Relaxed structures: TiSiO4

One point defect at a time was put into TiSiO4: O vacancy (next to 2 Si); Si vacancy. The perfect cell has 36 atoms. Its lattice was held, and the atoms relaxed.

A neutral O vacancy (next to 2 Si) in TiSiO4 (P-6m2), 36-atom cell, relaxed in PBE (Quantum ESPRESSO):
{"group": "P-62m", "cell": {"a": 9.747, "c": 9.141}, "sites": [["O", "2c", "1/3", "2/3", 0], ["O", "3g", 0, 0.3078, 0.5], ["O", "6i", 0, 0.1584, 0.2044], ["O", "12l", 0.1759, 0.5067, 0.2401], ["Si", "2e", 0, 0, 0.1376], ["Si", "4h", "1/3", "2/3", 0.1789], ["Ti", "6i", 0, 0.3246, 0.2984]]}

A neutral Si vacancy in TiSiO4 (P-6m2), 36-atom cell, spin-polarized, relaxed in PBE (Quantum ESPRESSO):
{"group": "P31m", "cell": {"a": 9.747, "c": 9.141}, "sites": [["O", "1a", 0, 0, 0.0098], ["O", "2b", "1/3", "2/3", 0.9987], ["O", "3c", 0, 0.1547, 0.2352], ["O", "3c", 0, 0.1584, 0.7704], ["O", "3c", 0, 0.3253, 0.5014], ["O", "6d", 0.1752, 0.5098, 0.7613], ["O", "6d", 0.1806, 0.503, 0.2349], ["Si", "1a", 0, 0, 0.8259], ["Si", "2b", "1/3", "2/3", 0.1762], ["Si", "2b", "1/3", "2/3", 0.8217], ["Ti", "3c", 0, 0.3285, 0.3003], ["Ti", "3c", 0, 0.3332, 0.6984]]}
